Relaxed structures: Al2SeS

One point defect at a time was put into Al2SeS: Se-on-S antisite (site 2 of 2); Al vacancy (site 1 of 4). The perfect cell has 32 atoms. Its lattice was held, and the atoms relaxed.

A neutral Se-on-S antisite (site 2 of 2) in Al2SeS (R3m), 32-atom cell, relaxed in PBE+D3(BJ) (VASP):
{"group": "R3m", "cell": {"a": 7.273, "c": 47.959}, "sites": [["Al", "3a", 0, 0, 0.4456], ["Al", "3a", 0, 0, 0.4992], ["Al", "3a", 0, 0, 0.945], ["Al", "3a", 0, 0, 0.9984], ["Al", "9b", 0.0016, 0.5008, 0.4993], ["Al", "9b", 0.0061, 0.503, 0.4458], ["Al", "9b", 0.1671, 0.3341, 0.2783], ["Al", "9b", 0.1672, 0.3345, 0.3317], ["S", "3a", 0, 0, 0.1869], ["S", "9b", 0.0002, 0.5001, 0.0908], ["S", "9b", 0.0006, 0.5003, 0.1874], ["Se", "3a", 0, 0, 0.0877], ["Se", "3a", 0, 0, 0.5861], ["Se", "3a", 0, 0, 0.6907], ["Se", "9b", 0.1667, 0.3335, 0.9197], ["Se", "9b", 0.167, 0.3339, 0.0237]]}

A neutral Al vacancy (site 1 of 4) in Al2SeS (R3m), 32-atom cell, spin-polarized, relaxed in PBE+D3(BJ) (VASP):
{"group": "R3m", "cell": {"a": 7.273, "c": 47.959}, "sites": [["Al", "3a", 0, 0, 0.4463], ["Al", "3a", 0, 0, 0.5], ["Al", "3a", 0, 0, 0.9727], ["Al", "9b", 0.1675, 0.335, 0.833], ["Al", "9b", 0.1677, 0.3355, 0.7792], ["Al", "9b", 0.1772, 0.3545, 0.2794], ["Al", "9b", 0.1774, 0.3547, 0.3328], ["S", "3a", 0, 0, 0.0905], ["S", "3a", 0, 0, 0.1885], ["S", "9b", 0.001, 0.5005, 0.0914], ["S", "9b", 0.1673, 0.3347, 0.5211], ["Se", "3a", 0, 0, 0.583], ["Se", "3a", 0, 0, 0.6959], ["Se", "9b", 0.0364, 0.5182, 0.5986], ["Se", "9b", 0.0365, 0.5182, 0.6802]]}
